Computed properties of VMo3Ga2C2 (P3m1)

This crystal was built from TiMo3Ga2C2 (P3m1) by replacing Ti by V.

r2SCAN: meta-GGA DFT, gave the structure
PBEsol: plane-wave DFT, relaxed for itself

Computing times, on virtual CPUs of a shared AMD EPYC server
Method | k-points | One run
r2SCAN | 14×14×3 | 59 s on 1 CPU
PBEsol | 14×14×3 | 31 s on 1 CPU
r2SCAN+SOC | 14×14×3 | 2 min on 1 CPU
HSE06 | 11×11×3 | 48 s on 6 CPUs
One run is the wall time to compute the 8-atom cell from scratch, at fixed geometry with those k-points, plus any analysis of its bands, orbitals and charges, which differs between methods.

The formation energy's elemental references include diamond-cubic C. The resistivity is only the part that phonons cause in a perfect, ordered crystal, by the Boltzmann equation with harmonic phonons and no thermal expansion. In tests, half of 74 compounds measured 1.1 to 2 times r2SCAN's value, or 1.2 to 2.1 times PBEsol's, in part from their defects. A quarter measured more, carbides often several times as much, and a few about a third less than was computed. With a mean free path under about 3 nm a real metal's resistivity begins to saturate. That is left out, and may be why PBEsol puts titanium's and vanadium's about 25% high. Vanadium's is 60% high in r2SCAN, which makes its coupling too strong. The mean over directions is the inverse of the mean conductivity, and is near a polycrystal's value.

The crystal is trigonal (P3m1). Its primitive cell in POSCAR format:
VMo3Ga2C2
1.0
3.0174 0 0
-1.5087 2.6131 0
0 0 13.037
C V Ga Mo
2 1 2 3
Direct
0.6667 0.3333 0.4107
0.6667 0.3333 0.9207
0 0 0.9999
0 0 0.665
0.3333 0.6667 0.1569
0 0 0.3192
0.3333 0.6667 0.5024
0.3333 0.6667 0.8283

Property | Method and value
Formation energy (eV/atom) | r2SCAN gives −0.273, PBEsol gives −0.299
Volume per atom (Å³) | r2SCAN gives 12.85, PBEsol gives 12.63
Resistivity from phonons at 300 K (mean over directions), in μΩ cm | r2SCAN gives 39.9, PBEsol gives 31.2
Bulk modulus (GPa) | PBEsol gives 198

It has no band gap in r2SCAN, and the states at the Fermi level are mainly Mo d and V d. It has none in HSE06 either.

At 0 K, r2SCAN finds no imaginary vibration in a supercell of 400 atoms.